La2CuS4 (I4/mmm)

La2CuS4 was built from Ce2CuS4 (Fmmm; itself made from La2CuO4 by substitution) by replacing Ce by La.

VASP relaxed the cell in PBEsol, with PBE PAW potentials (S, Cu, La), a 500 eV cutoff, Gaussian smearing of 0.1 eV. A copy was also relaxed with the machine-learned potential SevenNet-0.

Computing times, on virtual CPUs of a shared server
Method | k-points | One run
PBEsol (VASP) | 8×8×8 | 1.7 min on 2 CPUs
r2SCAN (VASP) | 8×8×8 | 5.2 min on 4 CPUs
SevenNet-0 | n/a | under 1 s on 1 CPU
One run is the wall time to compute the 7-atom cell from scratch, at fixed geometry with those k-points, plus any analysis of its bands, orbitals and charges, which differs between methods.

A machine-learned potential finds that this structure, once disturbed, distorts and gains at least 24 meV per atom. The density of states is a broadened average over interpolated bands, and can be 20% or more from the value at the Fermi level itself. The formation energy's elemental references include the S8 molecule.

The crystal is tetragonal, I4/mmm (No. 139), with a = 4.391 Å, c = 15.222 Å. Its sites are S 4c (0, 1/2, 0), 4e (0, 0, 0.1797); Cu 2a (0, 0, 0); La 4e (0, 0, 0.3651).

Formation energy (eV/atom): PBEsol gives −1.612, SevenNet-0 gives −1.569
Volume per atom (Å³): PBEsol gives 20.96, SevenNet-0 gives 21.86
Bulk modulus (GPa): SevenNet-0 gives 87
Density of states at E_F (states/eV per atom): PBEsol gives 0.19

It has no band gap in PBEsol, and the states at the Fermi level are mainly S p and Cu d.

At 0 K, SevenNet-0 finds it unstable, with imaginary vibration at the zone centre (down to 79i cm⁻¹).